Relaxed structures: ZnB4Ge

Hydrostatic pressure was applied to ZnB4Ge. The atoms and the lattice relaxed at each pressure.

ZnB4Ge (Pmmm), unstable to distortion according to a learned potential, relaxed in LDA (CP2K):
{"group": "Pmmm", "cell": {"a": 3.018, "b": 3.498, "c": 5.243}, "sites": [["B", "2r", 0, 0.5, 0.3361], ["B", "2t", 0.5, 0.5, 0.1691], ["Ge", "1a", 0, 0, 0], ["Zn", "1d", 0.5, 0, 0.5]]}

ZnB4Ge (Pmmm), at 3 GPa, relaxed in PBEsol (VASP):
{"group": "Pmmm", "cell": {"a": 3.031, "b": 3.494, "c": 5.263}, "sites": [["B", "2r", 0, 0.5, 0.3361], ["B", "2t", 0.5, 0.5, 0.169], ["Ge", "1a", 0, 0, 0], ["Zn", "1d", 0.5, 0, 0.5]]}

ZnB4Ge (Pmmm), at 3 GPa, relaxed in r2SCAN (VASP):
{"group": "Pmmm", "cell": {"a": 3.031, "b": 3.552, "c": 5.28}, "sites": [["B", "2r", 0, 0.5, 0.3361], ["B", "2t", 0.5, 0.5, 0.1685], ["Ge", "1a", 0, 0, 0], ["Zn", "1d", 0.5, 0, 0.5]]}

ZnB4Ge (Pmmm), at 3 GPa, relaxed in LDA (CP2K):
{"group": "Pmmm", "cell": {"a": 3.007, "b": 3.459, "c": 5.216}, "sites": [["B", "2r", 0, 0.5, 0.3359], ["B", "2t", 0.5, 0.5, 0.1691], ["Ge", "1a", 0, 0, 0], ["Zn", "1d", 0.5, 0, 0.5]]}

ZnB4Ge (Pmmm), at 6 GPa, relaxed in PBEsol (VASP):
{"group": "Pmmm", "cell": {"a": 3.02, "b": 3.457, "c": 5.238}, "sites": [["B", "2r", 0, 0.5, 0.3359], ["B", "2t", 0.5, 0.5, 0.1689], ["Ge", "1a", 0, 0, 0], ["Zn", "1d", 0.5, 0, 0.5]]}

ZnB4Ge (Pmmm), at 6 GPa, relaxed in r2SCAN (VASP):
{"group": "Pmmm", "cell": {"a": 3.023, "b": 3.504, "c": 5.252}, "sites": [["B", "2r", 0, 0.5, 0.3359], ["B", "2t", 0.5, 0.5, 0.1687], ["Ge", "1a", 0, 0, 0], ["Zn", "1d", 0.5, 0, 0.5]]}

ZnB4Ge (Pmmm), at 6 GPa, relaxed in LDA (CP2K):
{"group": "Pmmm", "cell": {"a": 2.996, "b": 3.423, "c": 5.192}, "sites": [["B", "2r", 0, 0.5, 0.3358], ["B", "2t", 0.5, 0.5, 0.169], ["Ge", "1a", 0, 0, 0], ["Zn", "1d", 0.5, 0, 0.5]]}

ZnB4Ge (Pmmm), at 9 GPa, relaxed in PBEsol (VASP):
{"group": "Pmmm", "cell": {"a": 3.01, "b": 3.421, "c": 5.216}, "sites": [["B", "2r", 0, 0.5, 0.3358], ["B", "2t", 0.5, 0.5, 0.1689], ["Ge", "1a", 0, 0, 0], ["Zn", "1d", 0.5, 0, 0.5]]}

ZnB4Ge (Pmmm), at 9 GPa, relaxed in r2SCAN (VASP):
{"group": "Pmmm", "cell": {"a": 3.014, "b": 3.464, "c": 5.227}, "sites": [["B", "2r", 0, 0.5, 0.3358], ["B", "2t", 0.5, 0.5, 0.1687], ["Ge", "1a", 0, 0, 0], ["Zn", "1d", 0.5, 0, 0.5]]}

ZnB4Ge (Pmmm), at 9 GPa, relaxed in LDA (CP2K):
{"group": "Pmmm", "cell": {"a": 2.985, "b": 3.388, "c": 5.17}, "sites": [["B", "2r", 0, 0.5, 0.3356], ["B", "2t", 0.5, 0.5, 0.1688], ["Ge", "1a", 0, 0, 0], ["Zn", "1d", 0.5, 0, 0.5]]}
